Relaxed structures: LiO8

Shear strain was applied to LiO8 between [010] and [100]. The strain is the decrease of the right angle between them, in hundredths of a radian. Only the atoms relaxed in the strained cells.

LiO8 (Cm), +1.5% shear strain between [010] and [100], relaxed in r2SCAN (doubtful: two programs disagree under PBEsol):
9
Lattice="2.9804 1.0143 -3.9392 -2.9658 0.9686 -3.9393 0.0216 2.967 3.9477" pbc="T T T"
O 1.369 1.391 -5.186
O 0.043 3.459 -5.177
Li 2.938 1.057 -3.856
O 0.057 1.745 -2.488
O 0.069 1.802 -1.28
O -1.366 4.148 -1.257
O 0.016 1.541 1.469
O 1.537 3.168 1.457
O -1.532 3.324 1.471

LiO8 (Cm), +1.5% shear strain between [010] and [100], relaxed in PBEsol (doubtful: two programs disagree under PBEsol):
9
Lattice="2.9987 1.0133 -3.9974 -2.984 0.9679 -3.9974 0.0218 2.9425 4.0004" pbc="T T T"
O 1.384 1.404 -5.272
O 0.035 3.45 -5.268
Li 2.957 1.053 -3.913
O 0.064 1.721 -2.515
O 0.076 1.78 -1.303
O -1.38 4.119 -1.288
O 0.008 1.54 1.491
O 1.537 3.14 1.482
O -1.531 3.311 1.495

LiO8 (Cm), +3% shear strain between [010] and [100], relaxed in r2SCAN (doubtful: two programs disagree under PBEsol):
9
Lattice="2.9877 1.0372 -3.9392 -2.9585 0.9457 -3.9394 0.0433 2.967 3.9477" pbc="T T T"
O 1.378 1.387 -5.187
O 0.092 3.465 -5.177
Li 2.949 1.085 -3.855
O 0.04 1.742 -2.489
O 0.052 1.799 -1.281
O -1.331 4.146 -1.256
O 0.052 1.547 1.469
O 1.567 3.188 1.458
O -1.509 3.299 1.471

LiO8 (Cm), +3% shear strain between [010] and [100], relaxed in PBEsol (doubtful: two programs disagree under PBEsol):
9
Lattice="3.006 1.0361 -3.9974 -2.9766 0.9452 -3.9974 0.0435 2.9425 4.0004" pbc="T T T"
O 1.392 1.399 -5.271
O 0.087 3.461 -5.268
Li 2.969 1.084 -3.912
O 0.045 1.715 -2.516
O 0.057 1.776 -1.304
O -1.343 4.114 -1.289
O 0.045 1.551 1.492
O 1.567 3.156 1.481
O -1.509 3.284 1.496

LiO8 (Cm), +4.5% shear strain between [010] and [100], relaxed in r2SCAN (doubtful: two programs disagree under PBEsol):
9
Lattice="2.995 1.0601 -3.9391 -2.9512 0.9229 -3.9394 0.0649 2.967 3.9477" pbc="T T T"
O -1.316 1.37 -5.185
O 0.112 3.461 -5.176
Li -2.902 0.974 -3.86
O -0.085 1.736 -2.487
O -0.096 1.791 -1.278
O 1.489 4.17 -1.259
O 0.091 1.545 1.469
O -1.438 3.106 1.456
O 1.647 3.391 1.472

LiO8 (Cm), +4.5% shear strain between [010] and [100], relaxed in PBEsol (doubtful: two programs disagree under PBEsol):
9
Lattice="3.0134 1.0588 -3.9973 -2.9693 0.9224 -3.9974 0.0653 2.9425 4.0004" pbc="T T T"
O -1.345 1.321 -5.275
O 0.135 3.458 -5.269
Li -2.943 0.968 -3.913
O -0.064 1.711 -2.514
O -0.068 1.771 -1.303
O 1.492 4.198 -1.284
O 0.103 1.55 1.49
O -1.453 3.13 1.486
O 1.629 3.318 1.492
